Relaxed structures: K4H2ClBr

Biaxial strain was applied to K4H2ClBr in the (001) plane. Positive strain is tensile. Indices refer to the conventional cell of the ordered crystal (P2/m). On the hexagonal axes of the simpler crystal in which Cl and Br aren't told apart, (001) is of the type {0001}. The atoms and the rest of the lattice relaxed, so that the only stress is the imposed one.

K4H2ClBr (P2/m), relaxed in r2SCAN+D4 (our DFT code):
{"group": "P2/m", "cell": {"a": 7.426, "b": 4.285, "c": 7.495, "beta": 109.28}, "sites": [["Br", "1f", 0, 0.5, 0.5], ["Cl", "1g", 0.5, 0, 0.5], ["H", "1a", 0, 0, 0], ["H", "1e", 0.5, 0.5, 0], ["K", "2m", 0.2668, 0, 0.7807], ["K", "2n", 0.2479, 0.5, 0.2246]]}

K4H2ClBr (P2/m), relaxed in PBEsol+D3 (SIESTA):
{"group": "P2/m", "cell": {"a": 7.365, "b": 4.25, "c": 7.409, "beta": 109.35}, "sites": [["Br", "1f", 0, 0.5, 0.5], ["Cl", "1g", 0.5, 0, 0.5], ["H", "1a", 0, 0, 0], ["H", "1e", 0.5, 0.5, 0], ["K", "2m", 0.2676, 0, 0.783], ["K", "2n", 0.247, 0.5, 0.2218]]}

K4H2ClBr (P2/m), -3% biaxial strain in the (001) plane, relaxed in HSE06 (our DFT code):
{"group": "P2/m", "cell": {"a": 7.283, "b": 4.202, "c": 7.675, "beta": 108.44}, "sites": [["Br", "1f", 0, 0.5, 0.5], ["Cl", "1g", 0.5, 0, 0.5], ["H", "1a", 0, 0, 0], ["H", "1e", 0.5, 0.5, 0], ["K", "2m", 0.2665, 0, 0.7813], ["K", "2n", 0.2477, 0.5, 0.2247]]}

K4H2ClBr (P2/m), -3% biaxial strain in the (001) plane, relaxed in PBEsol (our DFT code):
{"group": "P2/m", "cell": {"a": 7.168, "b": 4.135, "c": 7.576, "beta": 108.38}, "sites": [["Br", "1f", 0, 0.5, 0.5], ["Cl", "1g", 0.5, 0, 0.5], ["H", "1a", 0, 0, 0], ["H", "1e", 0.5, 0.5, 0], ["K", "2m", 0.2668, 0, 0.7816], ["K", "2n", 0.2479, 0.5, 0.2244]]}

K4H2ClBr (P2/m), -3% biaxial strain in the (001) plane, relaxed in r2SCAN (our DFT code):
{"group": "P2/m", "cell": {"a": 7.238, "b": 4.177, "c": 7.642, "beta": 108.41}, "sites": [["Br", "1f", 0, 0.5, 0.5], ["Cl", "1g", 0.5, 0, 0.5], ["H", "1a", 0, 0, 0], ["H", "1e", 0.5, 0.5, 0], ["K", "2m", 0.2669, 0, 0.7816], ["K", "2n", 0.248, 0.5, 0.2244]]}

K4H2ClBr (P2/m), -3% biaxial strain in the (001) plane, relaxed in r2SCAN+D4 (our DFT code):
{"group": "P2/m", "cell": {"a": 7.203, "b": 4.156, "c": 7.623, "beta": 108.36}, "sites": [["Br", "1f", 0, 0.5, 0.5], ["Cl", "1g", 0.5, 0, 0.5], ["H", "1a", 0, 0, 0], ["H", "1e", 0.5, 0.5, 0], ["K", "2m", 0.2672, 0, 0.7823], ["K", "2n", 0.2478, 0.5, 0.2238]]}

K4H2ClBr (P2/m), -3% biaxial strain in the (001) plane, relaxed in PBEsol+D3 (SIESTA):
{"group": "P2/m", "cell": {"a": 7.143, "b": 4.122, "c": 7.536, "beta": 108.42}, "sites": [["Br", "1f", 0, 0.5, 0.5], ["Cl", "1g", 0.5, 0, 0.5], ["H", "1a", 0, 0, 0], ["H", "1e", 0.5, 0.5, 0], ["K", "2m", 0.2679, 0, 0.7843], ["K", "2n", 0.2471, 0.5, 0.2215]]}

K4H2ClBr (P2/m), -1.5% biaxial strain in the (001) plane, relaxed in HSE06 (our DFT code):
{"group": "P2/m", "cell": {"a": 7.396, "b": 4.267, "c": 7.618, "beta": 108.88}, "sites": [["Br", "1f", 0, 0.5, 0.5], ["Cl", "1g", 0.5, 0, 0.5], ["H", "1a", 0, 0, 0], ["H", "1e", 0.5, 0.5, 0], ["K", "2m", 0.2663, 0, 0.7804], ["K", "2n", 0.2478, 0.5, 0.2251]]}

K4H2ClBr (P2/m), -1.5% biaxial strain in the (001) plane, relaxed in PBEsol (our DFT code):
{"group": "P2/m", "cell": {"a": 7.279, "b": 4.199, "c": 7.515, "beta": 108.83}, "sites": [["Br", "1f", 0, 0.5, 0.5], ["Cl", "1g", 0.5, 0, 0.5], ["H", "1a", 0, 0, 0], ["H", "1e", 0.5, 0.5, 0], ["K", "2m", 0.2667, 0, 0.7807], ["K", "2n", 0.248, 0.5, 0.2248]]}

K4H2ClBr (P2/m), -1.5% biaxial strain in the (001) plane, relaxed in r2SCAN (our DFT code):
{"group": "P2/m", "cell": {"a": 7.35, "b": 4.242, "c": 7.58, "beta": 108.86}, "sites": [["Br", "1f", 0, 0.5, 0.5], ["Cl", "1g", 0.5, 0, 0.5], ["H", "1a", 0, 0, 0], ["H", "1e", 0.5, 0.5, 0], ["K", "2m", 0.2667, 0, 0.7808], ["K", "2n", 0.2481, 0.5, 0.2248]]}

K4H2ClBr (P2/m), -1.5% biaxial strain in the (001) plane, relaxed in r2SCAN+D4 (our DFT code):
{"group": "P2/m", "cell": {"a": 7.314, "b": 4.22, "c": 7.56, "beta": 108.81}, "sites": [["Br", "1f", 0, 0.5, 0.5], ["Cl", "1g", 0.5, 0, 0.5], ["H", "1a", 0, 0, 0], ["H", "1e", 0.5, 0.5, 0], ["K", "2m", 0.267, 0, 0.7815], ["K", "2n", 0.2479, 0.5, 0.2242]]}

K4H2ClBr (P2/m), -1.5% biaxial strain in the (001) plane, relaxed in PBEsol+D3 (SIESTA):
{"group": "P2/m", "cell": {"a": 7.253, "b": 4.186, "c": 7.474, "beta": 108.88}, "sites": [["Br", "1f", 0, 0.5, 0.5], ["Cl", "1g", 0.5, 0, 0.5], ["H", "1a", 0, 0, 0], ["H", "1e", 0.5, 0.5, 0], ["K", "2m", 0.2678, 0, 0.7837], ["K", "2n", 0.247, 0.5, 0.2217]]}

K4H2ClBr (P2/m), +1.5% biaxial strain in the (001) plane, relaxed in HSE06 (our DFT code):
{"group": "P2/m", "cell": {"a": 7.501, "b": 4.397, "c": 7.621, "beta": 109.79}, "sites": [["Br", "1e", 0.5, 0.5, 0], ["Cl", "1g", 0.5, 0, 0.5], ["H", "1a", 0, 0, 0], ["H", "1f", 0, 0.5, 0.5], ["K", "2m", 0.2216, 0, 0.7341], ["K", "2n", 0.226, 0.5, 0.248]]}

K4H2ClBr (P2/m), +1.5% biaxial strain in the (001) plane, relaxed in PBEsol (our DFT code):
{"group": "P2/m", "cell": {"a": 7.388, "b": 4.327, "c": 7.501, "beta": 109.77}, "sites": [["Br", "1e", 0.5, 0.5, 0], ["Cl", "1g", 0.5, 0, 0.5], ["H", "1a", 0, 0, 0], ["H", "1f", 0, 0.5, 0.5], ["K", "2m", 0.2212, 0, 0.7337], ["K", "2n", 0.2256, 0.5, 0.2481]]}

K4H2ClBr (P2/m), +1.5% biaxial strain in the (001) plane, relaxed in r2SCAN (our DFT code):
{"group": "P2/m", "cell": {"a": 7.451, "b": 4.371, "c": 7.574, "beta": 109.8}, "sites": [["Br", "1e", 0.5, 0.5, 0], ["Cl", "1g", 0.5, 0, 0.5], ["H", "1a", 0, 0, 0], ["H", "1f", 0, 0.5, 0.5], ["K", "2m", 0.221, 0, 0.7337], ["K", "2n", 0.2256, 0.5, 0.2482]]}

K4H2ClBr (P2/m), +1.5% biaxial strain in the (001) plane, relaxed in r2SCAN+D4 (our DFT code):
{"group": "P2/m", "cell": {"a": 7.429, "b": 4.349, "c": 7.537, "beta": 109.76}, "sites": [["Br", "1e", 0.5, 0.5, 0], ["Cl", "1g", 0.5, 0, 0.5], ["H", "1a", 0, 0, 0], ["H", "1f", 0, 0.5, 0.5], ["K", "2m", 0.2202, 0, 0.7334], ["K", "2n", 0.225, 0.5, 0.2481]]}

K4H2ClBr (P2/m), +1.5% biaxial strain in the (001) plane, relaxed in PBEsol+D3 (SIESTA):
{"group": "P2/m", "cell": {"a": 7.339, "b": 4.313, "c": 7.474, "beta": 109.84}, "sites": [["Br", "1e", 0.5, 0.5, 0], ["Cl", "1g", 0.5, 0, 0.5], ["H", "1a", 0, 0, 0], ["H", "1f", 0, 0.5, 0.5], ["K", "2m", 0.2176, 0, 0.7326], ["K", "2n", 0.2218, 0.5, 0.2469]]}

K4H2ClBr (P2/m), +3% biaxial strain in the (001) plane, relaxed in HSE06 (our DFT code):
{"group": "P2/m", "cell": {"a": 7.44, "b": 4.462, "c": 7.734, "beta": 110.26}, "sites": [["Br", "1e", 0.5, 0.5, 0], ["Cl", "1g", 0.5, 0, 0.5], ["H", "1a", 0, 0, 0], ["H", "1f", 0, 0.5, 0.5], ["K", "2m", 0.2228, 0, 0.7343], ["K", "2n", 0.2264, 0.5, 0.2481]]}

K4H2ClBr (P2/m), +3% biaxial strain in the (001) plane, relaxed in PBEsol (our DFT code):
{"group": "P2/m", "cell": {"a": 7.32, "b": 4.391, "c": 7.612, "beta": 110.27}, "sites": [["Br", "1e", 0.5, 0.5, 0], ["Cl", "1g", 0.5, 0, 0.5], ["H", "1a", 0, 0, 0], ["H", "1f", 0, 0.5, 0.5], ["K", "2m", 0.2222, 0, 0.7339], ["K", "2n", 0.2259, 0.5, 0.2482]]}

K4H2ClBr (P2/m), +3% biaxial strain in the (001) plane, relaxed in r2SCAN (our DFT code):
{"group": "P2/m", "cell": {"a": 7.383, "b": 4.436, "c": 7.685, "beta": 110.3}, "sites": [["Br", "1e", 0.5, 0.5, 0], ["Cl", "1g", 0.5, 0, 0.5], ["H", "1a", 0, 0, 0], ["H", "1f", 0, 0.5, 0.5], ["K", "2m", 0.2219, 0, 0.7339], ["K", "2n", 0.2259, 0.5, 0.2483]]}

K4H2ClBr (P2/m), +3% biaxial strain in the (001) plane, relaxed in r2SCAN+D4 (our DFT code):
{"group": "P2/m", "cell": {"a": 7.362, "b": 4.413, "c": 7.649, "beta": 110.25}, "sites": [["Br", "1e", 0.5, 0.5, 0], ["Cl", "1g", 0.5, 0, 0.5], ["H", "1a", 0, 0, 0], ["H", "1f", 0, 0.5, 0.5], ["K", "2m", 0.2212, 0, 0.7335], ["K", "2n", 0.2254, 0.5, 0.2482]]}

K4H2ClBr (P2/m), +3% biaxial strain in the (001) plane, relaxed in PBEsol+D3 (SIESTA):
{"group": "P2/m", "cell": {"a": 7.263, "b": 4.377, "c": 7.585, "beta": 110.36}, "sites": [["Br", "1e", 0.5, 0.5, 0], ["Cl", "1g", 0.5, 0, 0.5], ["H", "1a", 0, 0, 0], ["H", "1f", 0, 0.5, 0.5], ["K", "2m", 0.2183, 0, 0.7327], ["K", "2n", 0.2216, 0.5, 0.2467]]}

K4H2ClBr (P2/m), +3% biaxial strain in the (001) plane, other dimensions held, relaxed in HSE06 (our DFT code):
{"group": "P2/m", "cell": {"a": 7.586, "b": 4.462, "c": 7.734, "beta": 109.86}, "sites": [["Br", "1e", 0.5, 0.5, 0], ["Cl", "1g", 0.5, 0, 0.5], ["H", "1a", 0, 0, 0], ["H", "1f", 0, 0.5, 0.5], ["K", "2m", 0.2241, 0, 0.735], ["K", "2n", 0.2282, 0.5, 0.2486]]}

K4H2ClBr (P2/m), +3% biaxial strain in the (001) plane, other dimensions held, relaxed in PBEsol (our DFT code):
{"group": "P2/m", "cell": {"a": 7.477, "b": 4.391, "c": 7.612, "beta": 109.83}, "sites": [["Br", "1e", 0.5, 0.5, 0], ["Cl", "1g", 0.5, 0, 0.5], ["H", "1a", 0, 0, 0], ["H", "1f", 0, 0.5, 0.5], ["K", "2m", 0.2238, 0, 0.7347], ["K", "2n", 0.228, 0.5, 0.2488]]}

K4H2ClBr (P2/m), +3% biaxial strain in the (001) plane, other dimensions held, relaxed in r2SCAN (our DFT code):
{"group": "P2/m", "cell": {"a": 7.541, "b": 4.436, "c": 7.685, "beta": 109.86}, "sites": [["Br", "1e", 0.5, 0.5, 0], ["Cl", "1g", 0.5, 0, 0.5], ["H", "1a", 0, 0, 0], ["H", "1f", 0, 0.5, 0.5], ["K", "2m", 0.2237, 0, 0.7347], ["K", "2n", 0.2281, 0.5, 0.2489]]}

K4H2ClBr (P2/m), +3% biaxial strain in the (001) plane, other dimensions held, relaxed in r2SCAN+D4 (our DFT code):
{"group": "P2/m", "cell": {"a": 7.521, "b": 4.413, "c": 7.649, "beta": 109.81}, "sites": [["Br", "1e", 0.5, 0.5, 0], ["Cl", "1g", 0.5, 0, 0.5], ["H", "1a", 0, 0, 0], ["H", "1f", 0, 0.5, 0.5], ["K", "2m", 0.2232, 0, 0.7341], ["K", "2n", 0.228, 0.5, 0.2493]]}

K4H2ClBr (P2/m), +3% biaxial strain in the (001) plane, other dimensions held, relaxed in PBEsol+D3 (SIESTA):
{"group": "P2/m", "cell": {"a": 7.433, "b": 4.377, "c": 7.585, "beta": 109.89}, "sites": [["Br", "1e", 0.5, 0.5, 0], ["Cl", "1g", 0.5, 0, 0.5], ["H", "1a", 0, 0, 0], ["H", "1f", 0, 0.5, 0.5], ["K", "2m", 0.2203, 0, 0.7336], ["K", "2n", 0.2244, 0.5, 0.2475]]}
